Relaxed structures: TiNiGe

In TiNiGe, every Ni atom was replaced by Pd or Pt. Each began in the structure of TiNiGe, and the atoms and the lattice relaxed within its symmetry.

TiNiGe (Pnma), relaxed in SOGGA (VASP):
{"group": "Pnma", "cell": {"a": 6.158, "b": 3.698, "c": 7.063}, "sites": [["Ge", "4c", 0.2423, 0.75, 0.6217], ["Ni", "4c", 0.139, 0.25, 0.4409], ["Ti", "4c", 0.0257, 0.25, 0.8135]]}

TiPdGe (Pnma), relaxed in SOGGA (VASP):
{"group": "Pnma", "cell": {"a": 6.303, "b": 3.822, "c": 7.492}, "sites": [["Ge", "4c", 0.2436, 0.25, 0.1245], ["Pd", "4c", 0.1439, 0.25, 0.4395], ["Ti", "4c", 0.0349, 0.25, 0.8164]]}

TiPtGe (Pnma), relaxed in SOGGA (VASP):
{"group": "Pnma", "cell": {"a": 6.315, "b": 3.858, "c": 7.472}, "sites": [["Ge", "4c", 0.2436, 0.25, 0.122], ["Pt", "4c", 0.1458, 0.25, 0.4372], ["Ti", "4c", 0.0328, 0.25, 0.8167]]}

TiPtGe (Pnma), relaxed in LDA (Quantum ESPRESSO):
{"group": "Pnma", "cell": {"a": 6.283, "b": 3.835, "c": 7.431}, "sites": [["Ge", "4c", 0.2418, 0.25, 0.1214], ["Pt", "4c", 0.146, 0.25, 0.4369], ["Ti", "4c", 0.0331, 0.25, 0.8162]]}

TiPtGe (Pnma), held on the lattice of TiNiGe, relaxed in r2SCAN (VASP):
{"group": "Pnma", "cell": {"a": 6.231, "b": 3.725, "c": 7.097}, "sites": [["Ge", "4c", 0.2408, 0.25, 0.122], ["Pt", "4c", 0.1446, 0.25, 0.4389], ["Ti", "4c", 0.0311, 0.25, 0.8181]]}

TiPtGe (Pnma), held on the lattice of TiNiGe, relaxed in PBEsol (VASP):
{"group": "Pnma", "cell": {"a": 6.179, "b": 3.708, "c": 7.075}, "sites": [["Ge", "4c", 0.2386, 0.25, 0.1221], ["Pt", "4c", 0.1446, 0.25, 0.4399], ["Ti", "4c", 0.0323, 0.25, 0.8169]]}

TiPtGe (Pnma), held on the lattice of TiNiGe, relaxed in SOGGA (VASP):
{"group": "Pnma", "cell": {"a": 6.158, "b": 3.699, "c": 7.062}, "sites": [["Ge", "4c", 0.2391, 0.25, 0.1225], ["Pt", "4c", 0.1445, 0.25, 0.44], ["Ti", "4c", 0.0323, 0.25, 0.8171]]}

TiPtGe (Pnma), held on the lattice of TiNiGe, relaxed in LDA (Quantum ESPRESSO):
{"group": "Pnma", "cell": {"a": 6.119, "b": 3.668, "c": 7.005}, "sites": [["Ge", "4c", 0.2371, 0.25, 0.1218], ["Pt", "4c", 0.1446, 0.25, 0.4399], ["Ti", "4c", 0.0327, 0.25, 0.8165]]}
